Relaxed structures from a DFT study of Ir on Ga's site in ZnInGaO4 (R3m)

They can include metastable forms and reference structures, such as a clean host or a free molecule. Learned potentials proposed many of the starting structures, and made any amorphous part.

A periodic cell (Ga8In9IrO36Zn9, atomic moments summing to 1.8 μB), relaxed in r2SCAN:
63
Lattice="-4.966 -8.6013 0 4.966 -8.6013 0 -1.6553 -4.7785 8.5883" pbc="T T T"
Zn -1.657 -8.622 0
Zn 0.06 -11.52 0.08
O -0.072 -15.291 0.513
O 1.816 -12.487 0.498
O -1.661 -12.444 0.53
O 0.001 -9.571 0.543
O 3.28 -9.499 0.527
O 1.591 -6.674 0.547
O -3.323 -9.563 0.557
O -1.676 -6.704 0.564
O 0.013 -3.815 0.561
O -0.013 -11.503 2.448
O 0.002 -17.184 2.497
Ga -0.122 -15.316 2.527
O 1.506 -14.492 2.485
O -1.726 -14.346 2.495
Ir 1.995 -12.54 2.53
Ga -1.642 -12.44 2.513
O -3.284 -11.469 2.512
O 3.473 -11.237 2.503
Ga -3.312 -9.559 2.521
Ga 0.004 -9.599 2.512
Ga 3.292 -9.416 2.533
O -1.651 -8.618 2.509
O 1.621 -8.568 2.503
Ga -1.694 -6.696 2.52
Ga 1.593 -6.675 2.527
O -0.033 -5.726 2.53
Ga 0.035 -3.816 2.525
O -1.673 -18.115 4.505
O -3.321 -15.295 4.495
O -0.05 -15.294 4.506
O 1.77 -12.47 4.522
O -4.967 -12.413 4.474
O -1.646 -12.444 4.474
O -3.331 -9.555 4.468
O 0.009 -9.578 4.462
O -1.683 -6.69 4.462
In -3.3 -11.471 5.526
In 0.002 -11.477 5.504
In -1.655 -8.615 5.506
In -0.011 -5.733 5.529
In -0.01 -17.196 5.564
In 1.65 -14.365 5.577
In -1.671 -14.344 5.588
In 3.345 -11.447 5.602
In 1.65 -8.597 5.578
O -3.325 -13.37 6.616
O 0.009 -13.361 6.591
O -4.946 -10.51 6.613
O -1.66 -10.511 6.588
O 1.636 -10.534 6.588
O -3.298 -7.657 6.595
O -0.026 -7.648 6.596
O -1.642 -4.791 6.615
O -1.653 -16.256 6.675
Zn -3.224 -7.568 8.539
Zn -4.948 -16.247 8.568
Zn -0.037 -13.35 8.561
Zn -5.002 -10.589 8.569
Zn -1.706 -10.494 8.554
Zn 1.588 -10.521 8.557
Zn -1.655 -4.775 8.576

A periodic cell (Ga8In9IrO36Zn9, charge +2, atomic moments summing to 3.7 μB), relaxed in r2SCAN:
63
Lattice="-4.966 -8.6013 0 4.966 -8.6013 0 -1.6553 -4.7785 8.5883" pbc="T T T"
Zn -0.004 -5.737 0
O 1.651 -6.692 0.547
O 0.009 -15.282 0.561
O -1.648 -12.428 0.556
O 1.662 -12.429 0.581
O -3.309 -9.563 0.551
O 0.003 -9.567 0.557
O 3.304 -9.576 0.561
O -1.662 -6.69 0.581
O -0.007 -3.824 0.581
O 0.002 -17.204 2.501
Ga -0.049 -15.322 2.525
O 1.656 -14.406 2.509
O -1.665 -14.344 2.496
Ga -1.703 -12.454 2.526
Ir 1.665 -12.429 2.519
O -3.304 -11.47 2.508
O -0.053 -11.441 2.481
O 3.373 -11.436 2.511
Ga -3.307 -9.561 2.515
Ga 0 -9.504 2.525
Ga 3.313 -9.501 2.524
O -1.653 -8.608 2.509
O 1.656 -8.592 2.496
Ga -1.601 -6.728 2.542
Ga 1.655 -6.692 2.522
O 0.012 -5.743 2.512
Ga 0.059 -3.853 2.542
O 1.655 -12.423 4.449
O -1.665 -18.184 4.461
O -3.311 -15.293 4.473
O 0.016 -15.271 4.462
O -4.99 -12.417 4.479
O -1.625 -12.414 4.465
O -3.311 -9.559 4.459
O 0.005 -9.591 4.463
O -1.675 -6.674 4.478
In 0 -17.204 5.503
In -1.66 -14.33 5.533
In -3.307 -11.462 5.529
In -1.659 -8.61 5.527
In 1.648 -8.604 5.532
In 1.651 -14.379 5.611
In -0.045 -11.443 5.628
In 3.346 -11.443 5.611
In 0.001 -5.736 5.554
O -1.644 -16.254 6.584
O -3.31 -13.365 6.599
O 0.013 -13.373 6.601
O -4.948 -10.484 6.612
O -1.688 -10.494 6.627
O 1.655 -10.529 6.602
O -3.325 -7.677 6.61
O -0.013 -7.655 6.598
O -1.681 -4.764 6.609
Zn -1.742 -16.201 8.511
Zn -4.954 -10.604 8.533
Zn -3.227 -7.617 8.531
Zn -6.615 -13.387 8.587
Zn -3.315 -13.383 8.565
Zn 0 -13.377 8.579
Zn 1.647 -10.521 8.578
Zn -0.004 -7.649 8.564

A periodic cell (Ga8In9IrO36Zn9, charge +4, atomic moments summing to 1.8 μB), relaxed in r2SCAN:
63
Lattice="-4.966 -8.6013 0 4.966 -8.6013 0 -1.6553 -4.7785 8.5883" pbc="T T T"
Zn -1.653 -14.327 0.012
Zn -4.949 -8.614 0.015
Zn 1.647 -8.612 0.01
Zn -0.015 -5.729 0.016
O 1.653 -6.692 0.533
O 0.041 -15.265 0.591
O -1.625 -12.397 0.588
O 1.658 -12.427 0.565
O -3.302 -9.565 0.552
O -0.011 -9.601 0.59
O 3.306 -9.609 0.592
O -1.689 -6.683 0.615
O -0.024 -3.803 0.615
O 0.001 -17.204 2.485
Ga -0.087 -15.335 2.529
O -1.677 -14.343 2.478
O 1.659 -14.26 2.492
Ga -1.737 -12.471 2.538
Ir 1.659 -12.429 2.531
O -3.307 -11.468 2.507
O 0.068 -11.513 2.472
O 3.247 -11.514 2.494
Ga -3.305 -9.561 2.512
Ga -0.002 -9.467 2.536
Ga 3.305 -9.463 2.527
O -1.655 -8.606 2.51
O 1.65 -8.582 2.48
Ga 1.653 -6.691 2.518
O 0.021 -5.747 2.488
Ga -1.562 -6.744 2.556
Ga 0.092 -3.878 2.557
O -1.664 -18.222 4.427
O 0.047 -15.255 4.428
O -1.595 -12.396 4.447
O -3.307 -9.562 4.447
O 0.005 -9.629 4.445
O -3.315 -15.291 4.467
O -5.016 -12.411 4.459
O 1.646 -12.419 4.471
O -1.695 -6.654 4.457
In 0.009 -17.209 5.477
In -1.658 -14.329 5.521
In -3.305 -11.456 5.521
In -1.663 -8.614 5.519
In 1.647 -8.605 5.52
In 1.653 -14.377 5.645
In 3.344 -11.448 5.644
In 0.002 -5.738 5.567
In -0.045 -11.444 5.693
O -1.632 -16.262 6.548
O -3.303 -13.354 6.591
O 0.003 -13.392 6.623
O -4.947 -10.481 6.597
O -1.699 -10.488 6.645
O 1.666 -10.511 6.624
O -3.327 -7.681 6.597
O -0.02 -7.669 6.591
O -1.677 -4.766 6.631
Zn -1.722 -16.21 8.464
Zn -4.945 -10.584 8.502
Zn -3.238 -7.632 8.501
Zn -3.321 -13.384 8.554
Zn -0.004 -7.64 8.556

A periodic cell (Ga8In9IrO36Zn9, charge -2), relaxed in r2SCAN:
63
Lattice="-4.966 -8.6013 0 4.966 -8.6013 0 -1.6553 -4.7785 8.5883" pbc="T T T"
Zn -3.309 -11.471 0.018
Zn -1.657 -8.605 0.019
Zn -3.351 -5.827 0.002
Zn -1.593 -2.783 0.007
Zn 0.1 -11.527 0.167
O 1.818 -12.518 0.399
O -0.1 -15.303 0.479
O -1.661 -12.449 0.517
O -3.326 -9.552 0.548
O 0.017 -9.541 0.516
O 3.269 -9.456 0.474
O -1.638 -6.694 0.508
O 1.632 -6.678 0.511
O 0.014 -3.844 0.505
O 3.484 -11.169 2.443
O -0.021 -17.193 2.484
Ga -0.145 -15.331 2.528
O 1.482 -14.639 2.478
O -1.711 -14.32 2.496
Ir 2.152 -12.713 2.469
Ga -1.692 -12.389 2.5
O -3.371 -11.478 2.482
O -0.125 -11.397 2.483
Ga -3.321 -9.554 2.519
Ga -0.05 -9.544 2.5
Ga 3.27 -9.415 2.528
O 1.612 -8.564 2.498
O -1.68 -8.547 2.48
Ga 1.656 -6.692 2.521
Ga -1.679 -6.54 2.503
O 0.084 -5.785 2.519
Ga -0.144 -3.881 2.5
O -1.672 -18.082 4.525
O -3.284 -15.309 4.517
O -0.084 -15.325 4.529
O -1.683 -12.463 4.463
O 1.789 -12.503 4.502
O -4.949 -12.435 4.471
O -3.335 -9.545 4.47
O 0.016 -9.517 4.465
O -1.635 -6.706 4.474
In 0.028 -11.487 5.369
In 1.661 -14.363 5.524
In -3.306 -11.474 5.521
In 3.335 -11.466 5.532
In -1.65 -8.607 5.526
In 0.006 -5.739 5.527
In -0.018 -17.196 5.63
In -1.667 -14.352 5.624
In 1.662 -8.589 5.621
O 0.008 -13.338 6.545
O -1.634 -10.529 6.545
O 1.623 -10.544 6.549
O -3.322 -13.372 6.625
O -4.963 -10.543 6.598
O -3.286 -7.634 6.599
O -0.012 -7.642 6.624
O -1.618 -4.803 6.598
O -1.657 -16.25 6.73
Zn 3.305 -13.376 8.543
Zn -0.032 -13.331 8.507
Zn -1.672 -10.507 8.525
Zn 1.597 -10.512 8.512

A periodic cell (Ga8In9IrO36Zn9, charge -1, atomic moments summing to 1 μB), relaxed in r2SCAN:
63
Lattice="-4.966 -8.6013 0 4.966 -8.6013 0 -1.6553 -4.7785 8.5883" pbc="T T T"
Zn -3.312 -11.471 0.014
Zn -1.66 -8.605 0.017
Zn 0.08 -11.515 0.174
O -0.08 -15.3 0.507
O -1.67 -12.45 0.518
O 1.837 -12.537 0.473
O 0.011 -9.533 0.519
O 3.272 -9.498 0.51
O -1.653 -6.688 0.539
O 1.623 -6.675 0.533
O -0.003 -3.831 0.539
O -3.325 -9.556 0.559
O -0.021 -17.189 2.495
Ga -0.145 -15.322 2.54
O 1.481 -14.559 2.501
O -1.717 -14.323 2.498
Ir 2.136 -12.686 2.491
Ga -1.687 -12.401 2.509
O -3.359 -11.475 2.497
O -0.132 -11.392 2.461
O 3.435 -11.2 2.517
Ga -3.322 -9.554 2.525
Ga -0.04 -9.541 2.509
Ga 3.266 -9.411 2.541
O -1.68 -8.557 2.496
O 1.613 -8.557 2.499
Ga 1.64 -6.683 2.539
Ga -1.674 -6.592 2.519
O 0.054 -5.769 2.54
Ga -0.086 -3.863 2.519
O -1.674 -18.092 4.528
O -3.284 -15.309 4.531
O -0.066 -15.312 4.528
O -1.67 -12.459 4.474
O 1.805 -12.516 4.492
O -4.961 -12.426 4.482
O -3.327 -9.551 4.47
O 0.021 -9.529 4.473
O -1.656 -6.696 4.48
In 0.021 -11.482 5.397
In -3.3 -11.475 5.519
In -1.646 -8.613 5.515
In 0.003 -5.736 5.53
In -0.011 -17.2 5.592
In 1.663 -14.368 5.562
In -1.663 -14.346 5.626
In 3.343 -11.462 5.562
In 1.659 -8.591 5.626
O -3.325 -13.367 6.628
O 0.024 -13.34 6.566
O 1.633 -10.557 6.564
O -4.952 -10.527 6.6
O -1.639 -10.524 6.564
O -3.293 -7.654 6.597
O -0.021 -7.641 6.625
O -1.631 -4.795 6.619
O -1.637 -16.259 6.732
Zn -0.029 -13.332 8.536
Zn -1.675 -10.506 8.537
Zn 1.596 -10.517 8.536
Zn 3.302 -13.383 8.572
Zn -5.002 -10.624 8.556
Zn -3.236 -7.571 8.55

A periodic cell (Ga8In9IrO36Zn9, charge +1, atomic moments summing to 2.8 μB), relaxed in r2SCAN:
63
Lattice="-4.966 -8.6013 0 4.966 -8.6013 0 -1.6553 -4.7785 8.5883" pbc="T T T"
O -0.016 -15.292 0.547
O -1.669 -12.436 0.547
O 1.686 -12.421 0.518
O 1.635 -6.697 0.55
O -3.315 -9.571 0.554
O -0.004 -9.555 0.553
O 3.302 -9.567 0.568
O -1.664 -6.699 0.565
O -0.007 -3.826 0.578
O 0.01 -17.195 2.502
Ga -0.048 -15.308 2.522
O 1.62 -14.407 2.489
O -1.678 -14.348 2.494
Ga -1.681 -12.452 2.523
Ir 1.783 -12.383 2.523
O -3.294 -11.47 2.517
O -0.056 -11.465 2.453
O 3.435 -11.384 2.536
Ga -3.308 -9.562 2.517
Ga -0.006 -9.542 2.517
Ga 3.315 -9.471 2.535
O -1.658 -8.61 2.513
O 1.646 -8.594 2.506
Ga -1.643 -6.713 2.522
Ga 1.64 -6.696 2.524
O -0.001 -5.743 2.512
Ga 0.073 -3.855 2.539
O -1.663 -18.166 4.478
O -3.314 -15.296 4.477
O -0.009 -15.286 4.47
O -4.98 -12.424 4.482
O -1.641 -12.43 4.472
O 1.669 -12.424 4.509
O -3.32 -9.561 4.464
O 0.006 -9.584 4.461
O -1.668 -6.681 4.463
In -0.002 -17.202 5.53
In -1.661 -14.338 5.55
In -3.308 -11.466 5.535
In -1.658 -8.61 5.511
In 1.648 -8.604 5.546
In -0.004 -5.739 5.548
In 1.652 -14.361 5.565
In -0.025 -11.458 5.586
In 3.337 -11.453 5.615
O -1.654 -16.255 6.608
O -3.316 -13.373 6.603
O 0.009 -13.38 6.603
O -4.952 -10.496 6.616
O -1.674 -10.499 6.611
O 1.65 -10.52 6.61
O -3.311 -7.66 6.593
O -0.019 -7.655 6.594
O -1.666 -4.781 6.615
Zn -3.243 -7.615 8.521
Zn -1.695 -16.234 8.566
Zn -3.319 -13.389 8.57
Zn -0.007 -13.382 8.572
Zn -4.971 -10.557 8.566
Zn -1.671 -10.518 8.574
Zn 1.631 -10.523 8.58
Zn -0.003 -7.654 8.558
Zn -1.652 -4.786 8.585

A periodic cell (Ga8In9IrO36Zn9, charge +3, atomic moments summing to 2.8 μB), relaxed in r2SCAN:
63
Lattice="-4.966 -8.6013 0 4.966 -8.6013 0 -1.6553 -4.7785 8.5883" pbc="T T T"
Zn -1.635 -14.328 0.004
Zn -4.958 -8.613 0.017
Zn 1.658 -8.623 0.003
Zn 0.022 -5.749 0.01
O 1.686 -6.708 0.539
O 0.062 -15.266 0.59
O -1.655 -12.406 0.576
O 1.569 -12.387 0.573
O -3.304 -9.563 0.555
O -0.015 -9.567 0.575
O 3.313 -9.632 0.59
O -1.658 -6.675 0.592
O -0.02 -3.831 0.594
O -0.003 -17.205 2.497
Ga -0.023 -15.314 2.521
O -1.642 -14.338 2.486
O 1.764 -14.26 2.501
Ga -1.758 -12.46 2.531
Ir 1.556 -12.376 2.526
O 3.287 -11.607 2.497
O -3.339 -11.47 2.514
O -0.065 -11.427 2.501
Ga -3.31 -9.56 2.513
Ga 3.313 -9.529 2.52
Ga -0.02 -9.45 2.53
O -1.669 -8.581 2.513
O 1.663 -8.608 2.487
Ga 1.694 -6.71 2.517
O 0.057 -5.769 2.499
Ga -1.558 -6.712 2.551
Ga 0.062 -3.898 2.552
O -1.656 -18.241 4.427
O 0.068 -15.256 4.428
O -3.293 -15.301 4.463
O -5.004 -12.429 4.478
O -1.622 -12.408 4.455
O 1.588 -12.388 4.465
O -3.3 -9.564 4.452
O 0.003 -9.595 4.455
O -1.669 -6.658 4.479
In 0.011 -17.212 5.472
In -1.649 -14.33 5.515
In -3.308 -11.462 5.528
In -1.658 -8.609 5.529
In 1.653 -8.61 5.515
In 1.661 -14.373 5.632
In 3.344 -11.457 5.632
In 0.015 -5.743 5.568
In -0.056 -11.435 5.674
O -1.63 -16.262 6.54
O -3.3 -13.365 6.592
O 0.008 -13.388 6.613
O -4.948 -10.48 6.604
O -1.694 -10.49 6.638
O 1.667 -10.515 6.615
O -3.33 -7.682 6.605
O -0.006 -7.663 6.595
O -1.683 -4.764 6.628
Zn -1.773 -16.179 8.459
Zn -4.926 -10.565 8.518
Zn -3.256 -7.665 8.52
Zn -3.328 -13.366 8.555
Zn -0.024 -7.642 8.558

A periodic cell (Ga8In9IrO36Zn9, charge +1, atomic moments summing to 2.8 μB), relaxed in r2SCAN:
63
Lattice="-4.966 -8.6013 0 4.966 -8.6013 0 -1.6553 -4.7785 8.5883" pbc="T T T"
Zn -0.011 -11.471 0.044
O -0.074 -15.301 0.538
O -1.659 -12.441 0.546
O -0.004 -9.56 0.544
O 3.256 -9.509 0.53
O 1.788 -12.538 0.579
O -3.338 -9.562 0.556
O -1.685 -6.711 0.581
O 1.589 -6.664 0.552
O -0.015 -3.808 0.577
O 0.013 -11.475 2.434
O -0.025 -17.213 2.502
Ga -0.142 -15.348 2.543
O 1.524 -14.56 2.528
O -1.721 -14.343 2.503
Ir 1.913 -12.615 2.508
Ga -1.639 -12.439 2.521
O -3.289 -11.473 2.519
O 3.391 -11.274 2.499
Ga -3.328 -9.567 2.524
Ga 0.006 -9.574 2.525
Ga 3.263 -9.438 2.536
O -1.657 -8.644 2.517
O 1.612 -8.554 2.508
Ga -1.662 -6.752 2.54
Ga 1.588 -6.659 2.534
O -0.052 -5.717 2.533
Ga 0.023 -3.802 2.533
O 1.74 -12.509 4.431
O -1.698 -18.136 4.505
O -3.338 -15.289 4.498
O -0.063 -15.301 4.511
O -5.002 -12.407 4.473
O -1.633 -12.429 4.469
O -3.343 -9.553 4.472
O -0.001 -9.594 4.477
O -1.695 -6.7 4.481
In -3.316 -11.471 5.514
In -1.672 -8.62 5.527
In -0.028 -5.736 5.542
In -0.03 -17.21 5.555
In 1.625 -14.398 5.602
In -1.688 -14.341 5.578
In -0.037 -11.467 5.56
In 3.325 -11.444 5.594
In 1.633 -8.595 5.578
O -3.34 -13.364 6.607
O 0.002 -13.362 6.587
O 1.624 -10.553 6.588
O -4.964 -10.513 6.614
O -1.692 -10.51 6.608
O -3.334 -7.681 6.623
O -0.037 -7.654 6.611
O -1.689 -4.778 6.599
O -1.661 -16.259 6.67
Zn -5.011 -10.67 8.537
Zn -3.326 -13.406 8.578
Zn 3.29 -13.39 8.575
Zn -0.044 -13.336 8.563
Zn -1.713 -10.492 8.572
Zn 1.591 -10.522 8.567
Zn 0.003 -7.651 8.58
Zn -3.228 -7.556 8.551

A periodic cell (Ga8In9IrO36Zn9, atomic moments summing to 1.9 μB), relaxed in r2SCAN:
63
Lattice="-4.966 -8.6013 0 4.966 -8.6013 0 -1.6553 -4.7785 8.5883" pbc="T T T"
Zn 0.002 -11.489 0.144
O -0.068 -15.315 0.506
O -1.7 -12.485 0.49
O -3.333 -9.572 0.541
O 0.009 -9.521 0.491
O 3.274 -9.527 0.508
O -1.65 -6.709 0.543
O 1.623 -6.695 0.527
O -0.005 -3.852 0.546
O 1.855 -12.565 0.567
O -0.136 -11.411 2.357
O -0.025 -17.212 2.487
Ga -0.138 -15.345 2.528
O 1.522 -14.604 2.5
O -1.71 -14.347 2.488
Ir 2.135 -12.726 2.482
Ga -1.673 -12.43 2.489
O -3.328 -11.483 2.496
O 3.454 -11.255 2.51
Ga -3.327 -9.571 2.511
Ga -0.024 -9.571 2.49
Ga 3.268 -9.448 2.528
O -1.672 -8.613 2.494
O 1.619 -8.582 2.49
Ga -1.643 -6.698 2.511
Ga 1.638 -6.702 2.525
O 0.036 -5.776 2.538
Ga -0.007 -3.862 2.514
O 1.801 -12.532 4.393
O -1.674 -18.126 4.513
O -3.286 -15.328 4.512
O -0.056 -15.322 4.51
O -1.642 -12.463 4.456
O -4.97 -12.439 4.47
O -3.335 -9.566 4.459
O 0.02 -9.58 4.456
O -1.664 -6.712 4.466
In -3.296 -11.489 5.497
In -0.003 -11.487 5.453
In -1.651 -8.635 5.495
In 0 -5.756 5.515
In -0.013 -17.214 5.568
In -1.665 -14.363 5.601
In 1.653 -14.402 5.555
In 3.347 -11.467 5.556
In 1.655 -8.613 5.601
O 0.038 -13.36 6.547
O 1.639 -10.589 6.547
O -3.329 -13.378 6.598
O -4.947 -10.534 6.599
O -1.653 -10.534 6.567
O -3.3 -7.684 6.599
O -0.03 -7.662 6.597
O -1.662 -4.796 6.583
O -1.634 -16.28 6.722
Zn -0.02 -13.35 8.525
Zn -4.995 -10.677 8.534
Zn -1.67 -10.526 8.534
Zn 1.599 -10.547 8.524
Zn -3.208 -7.578 8.532
Zn -3.324 -13.404 8.571
Zn -0.007 -7.665 8.57
Zn -1.668 -4.798 8.551

A periodic cell (Ga8In9IrO36Zn9, atomic moments summing to 1.8 μB), relaxed in r2SCAN:
63
Lattice="-4.966 -8.6013 0 4.966 -8.6013 0 -1.6553 -4.7785 8.5883" pbc="T T T"
Zn -0.025 -11.48 0.002
O 1.673 -12.46 0.429
O -0.039 -15.317 0.543
O -1.681 -12.454 0.545
O -0.009 -9.559 0.545
O 3.291 -9.565 0.548
O -1.66 -6.716 0.546
O 1.634 -6.701 0.546
O -3.32 -9.575 0.55
O -0.018 -3.838 0.555
O -0.002 -17.218 2.496
Ga -0.06 -15.334 2.523
O 1.618 -14.507 2.484
O -1.683 -14.353 2.507
Ir 1.715 -12.478 2.498
Ga -1.686 -12.448 2.519
O -3.314 -11.477 2.5
O -0.092 -11.435 2.46
Ga -3.321 -9.571 2.519
Ga -0.009 -9.547 2.516
Ga 3.305 -9.511 2.526
O -1.666 -8.623 2.51
O 1.643 -8.599 2.498
Ga -1.643 -6.726 2.516
Ga 1.634 -6.699 2.52
O -0.009 -5.747 2.496
Ga 0.021 -3.842 2.522
O 3.422 -11.378 2.559
O -1.67 -18.131 4.485
O -3.326 -15.302 4.475
O -0.028 -15.308 4.479
O -4.956 -12.452 4.473
O -1.659 -12.441 4.469
O 1.666 -12.449 4.549
O -3.325 -9.569 4.469
O 0.001 -9.571 4.467
O -1.655 -6.7 4.466
In -1.669 -14.349 5.549
In -3.313 -11.48 5.536
In 3.318 -11.469 5.536
In -1.66 -8.616 5.521
In -0.014 -17.209 5.558
In 1.647 -14.36 5.553
In -0.014 -11.475 5.551
In 1.642 -8.606 5.557
In -0.009 -5.748 5.551
O -1.673 -16.25 6.622
O -3.321 -13.387 6.604
O -0.013 -13.39 6.603
O -4.971 -10.53 6.593
O -1.669 -10.517 6.599
O 1.647 -10.523 6.6
O -3.31 -7.659 6.587
O -0.021 -7.659 6.608
O -1.657 -4.791 6.608
Zn -3.295 -7.638 8.545
Zn -3.322 -13.402 8.567
Zn -0.015 -13.388 8.565
Zn -4.988 -10.58 8.557
Zn -1.674 -10.525 8.566
Zn 1.633 -10.534 8.561
Zn -0.015 -7.665 8.575
Zn -1.667 -4.802 8.57

A periodic cell (Ga24In25IrO100Zn25, atomic moments summing to 1.8 μB), relaxed in r2SCAN:
175
Lattice="-8.2766 -4.7785 8.5883 0 9.557 8.5883 -8.2766 4.7785 -8.5883" pbc="T T T"
Ga -9.946 3.835 -6.055
Ga -6.639 3.832 -6.057
O -8.291 4.786 -6.076
Ga -8.297 6.695 -6.055
O -9.946 3.835 -4.102
O -6.643 3.835 -4.103
O -8.296 6.694 -4.102
In -13.254 1.908 -3.046
In -9.947 1.912 -3.042
In -6.636 1.925 -3.029
In -3.324 1.924 -3.022
In -11.59 4.786 -3.01
In -8.294 4.787 -3.019
In -4.98 4.786 -3.036
In -9.937 7.642 -3.007
In -6.63 7.659 -3.045
In -8.277 10.523 -3.041
O -11.609 2.86 -1.99
O -8.3 2.865 -1.977
O -4.984 2.882 -1.962
O -6.627 5.755 -1.984
O -8.279 8.619 -1.983
O -9.927 5.729 -1.929
Zn -6.633 0.003 0.008
Zn -3.33 0.017 0.001
Zn -0.02 0.01 -0.007
Zn -8.324 2.795 -0.018
Zn -11.634 2.853 -0.023
Zn -4.996 2.887 0.006
Zn -1.679 2.875 0
Zn -6.549 5.819 -0.036
Zn -11.578 8.591 -0.004
Zn -8.288 8.639 -0.018
Zn -9.886 5.698 0.076
O -10 1.877 0.526
O -8.132 4.722 0.52
O -11.596 4.755 0.534
O -9.913 7.65 0.543
O -6.619 7.721 0.535
O -13.287 1.902 0.555
O -6.641 1.916 0.575
O -3.337 1.927 0.564
O -4.957 4.797 0.574
O -8.292 10.547 0.557
O -9.965 5.724 2.449
Ga -11.613 -0.967 2.529
Ga -8.284 -0.955 2.529
Ga -4.973 -0.951 2.533
O -13.259 0 2.515
O -9.963 -0.038 2.509
O -6.631 0 2.516
O -3.322 0.009 2.512
Ga -10.054 1.847 2.527
Ga -13.284 1.911 2.527
Ga -6.65 1.92 2.534
Ga -3.32 1.915 2.536
O -8.425 2.707 2.49
O -14.925 2.874 2.517
O -11.641 2.86 2.507
O -4.971 2.871 2.526
O -1.67 2.873 2.513
Ga -14.897 4.784 2.527
Ga -11.581 4.774 2.516
Ga -4.946 4.79 2.536
Ga -1.652 4.782 2.535
O -13.242 5.729 2.509
O -3.296 5.747 2.517
O -6.484 5.958 2.506
Ga -13.233 7.641 2.527
Ga -9.923 7.613 2.514
Ga -3.311 7.657 2.531
Ga -6.614 7.801 2.531
O -11.577 8.595 2.509
O -8.297 8.642 2.509
O -4.939 8.663 2.511
Ga -11.59 10.506 2.527
Ga -8.298 10.543 2.527
Ga -4.963 10.555 2.532
O -9.95 11.486 2.515
O -6.632 11.48 2.514
Ir -7.974 4.661 2.551
O -11.611 -0.953 4.486
O -8.294 -0.952 4.48
O -4.972 -0.952 4.481
O -13.261 1.913 4.479
O -9.966 1.898 4.502
O -6.644 1.922 4.478
O -3.311 1.913 4.494
O -8.17 4.738 4.527
O -14.898 4.788 4.476
O -11.58 4.773 4.478
O -4.971 4.795 4.485
O -1.656 4.779 4.485
O -13.248 7.648 4.476
O -9.92 7.633 4.469
O -6.62 7.691 4.503
O -3.321 7.66 4.481
O -11.596 10.506 4.475
O -8.286 10.528 4.48
O -4.977 10.542 4.489
In -6.629 -0.003 5.543
In -4.973 2.874 5.547
In -13.24 5.737 5.544
In -9.926 5.734 5.518
In -11.588 8.596 5.538
In -8.29 -2.863 5.553
In -9.952 -0.005 5.562
In -8.274 2.834 5.603
In -11.6 2.87 5.558
In -3.304 5.744 5.551
In -6.581 5.759 5.618
In -14.905 8.605 5.551
In -8.282 8.612 5.556
In -4.967 8.629 5.565
In -1.663 8.612 5.554
O -9.944 -1.909 6.62
O -6.634 -1.912 6.608
O -8.283 0.935 6.627
O -11.604 0.959 6.628
O -4.984 0.961 6.607
O -13.241 3.833 6.608
O -9.917 3.839 6.604
O -6.604 3.818 6.64
O -3.317 3.835 6.614
O -14.899 6.697 6.607
O -11.582 6.689 6.599
O -8.279 6.68 6.608
O -4.944 6.714 6.634
O -1.657 6.703 6.611
O -9.941 9.546 6.602
O -13.249 9.554 6.604
O -6.63 9.576 6.631
O -3.314 9.571 6.621
Zn -6.652 -1.907 8.578
Zn -11.574 0.969 8.592
Zn -8.273 0.956 8.595
Zn -4.96 0.953 8.578
Zn -9.93 3.834 8.578
Zn -6.612 3.819 8.601
Zn -13.229 3.869 8.573
Zn -14.91 6.708 8.574
Zn -11.587 6.694 8.565
Zn -8.285 6.69 8.581
Zn -4.962 6.695 8.603
Zn -1.674 6.71 8.581
Zn -9.963 9.53 8.571
Zn -13.267 9.555 8.572
O -8.303 -2.861 9.149
O -6.62 0 9.147
O -11.591 2.885 9.146
O -8.281 2.872 9.146
O -9.939 5.74 9.148
O -6.626 5.74 9.145
O -3.312 5.729 9.148
O -13.25 5.774 9.145
O -14.922 8.613 9.149
O -11.622 8.595 9.144
O -8.293 8.602 9.146
O -1.676 8.617 9.149
O -9.929 0.005 9.153
O -4.959 2.862 9.15
O -4.977 8.607 9.153
O -8.276 0.961 11.1
Ga -8.276 2.871 11.116
O -9.93 3.828 11.099
O -6.617 3.822 11.094
Ga -9.932 5.737 11.118
Ga -6.623 5.735 11.116
O -11.582 6.694 11.103
O -8.278 6.69 11.098
O -4.968 6.691 11.098
O -8.285 2.877 13.066
O -9.944 5.742 13.07
O -6.634 5.737 13.065
O -8.285 4.784 15.201
